Relaxed structures: Ga7AlP8

Biaxial strain was applied to Ga7AlP8 in the (001) plane. Positive strain is tensile. The atoms and the rest of the lattice relaxed, so that the only stress is the imposed one.

Ga7AlP8 (P-4m2), -2.4% biaxial strain in the (001) plane, relaxed in PBEsol:
{"group": "P-4m2", "cell": {"a": 3.758, "c": 22.226}, "sites": [["Al", "1d", 0, 0, 0.5], ["Ga", "1a", 0, 0, 0], ["Ga", "2e", 0, 0, 0.2495], ["Ga", "2f", 0.5, 0.5, 0.1248], ["Ga", "2f", 0.5, 0.5, 0.3743], ["P", "2g", 0, 0.5, 0.0624], ["P", "2g", 0, 0.5, 0.3119], ["P", "2g", 0, 0.5, 0.5631], ["P", "2g", 0, 0.5, 0.8128]]}

Ga7AlP8 (P-4m2), -1.2% biaxial strain in the (001) plane, relaxed in PBEsol:
{"group": "P-4m2", "cell": {"a": 3.804, "c": 21.993}, "sites": [["Al", "1d", 0, 0, 0.5], ["Ga", "1a", 0, 0, 0], ["Ga", "2e", 0, 0, 0.2496], ["Ga", "2f", 0.5, 0.5, 0.1248], ["Ga", "2f", 0.5, 0.5, 0.3744], ["P", "2g", 0, 0.5, 0.0624], ["P", "2g", 0, 0.5, 0.312], ["P", "2g", 0, 0.5, 0.563], ["P", "2g", 0, 0.5, 0.8128]]}

Ga7AlP8 (P-4m2), +1.2% biaxial strain in the (001) plane, relaxed in PBEsol:
{"group": "P-4m2", "cell": {"a": 3.896, "c": 21.516}, "sites": [["Al", "1d", 0, 0, 0.5], ["Ga", "1a", 0, 0, 0], ["Ga", "2e", 0, 0, 0.2497], ["Ga", "2f", 0.5, 0.5, 0.1248], ["Ga", "2f", 0.5, 0.5, 0.3745], ["P", "2g", 0, 0.5, 0.0624], ["P", "2g", 0, 0.5, 0.3121], ["P", "2g", 0, 0.5, 0.5628], ["P", "2g", 0, 0.5, 0.8127]]}

Ga7AlP8 (P-4m2), +2.4% biaxial strain in the (001) plane, relaxed in PBEsol:
{"group": "P-4m2", "cell": {"a": 3.942, "c": 21.271}, "sites": [["Al", "1d", 0, 0, 0.5], ["Ga", "1a", 0, 0, 0], ["Ga", "2e", 0, 0, 0.2497], ["Ga", "2f", 0.5, 0.5, 0.1249], ["Ga", "2f", 0.5, 0.5, 0.3746], ["P", "2g", 0, 0.5, 0.0624], ["P", "2g", 0, 0.5, 0.3121], ["P", "2g", 0, 0.5, 0.5626], ["P", "2g", 0, 0.5, 0.8127]]}

Ga7AlP8 (P-4m2), +2.4% biaxial strain in the (001) plane, other dimensions held, relaxed in PBEsol:
{"group": "P-4m2", "cell": {"a": 3.942, "c": 21.757}, "sites": [["Al", "1d", 0, 0, 0.5], ["Ga", "1a", 0, 0, 0], ["Ga", "2e", 0, 0, 0.2497], ["Ga", "2f", 0.5, 0.5, 0.1249], ["Ga", "2f", 0.5, 0.5, 0.3746], ["P", "2g", 0, 0.5, 0.0624], ["P", "2g", 0, 0.5, 0.3121], ["P", "2g", 0, 0.5, 0.5627], ["P", "2g", 0, 0.5, 0.8127]]}
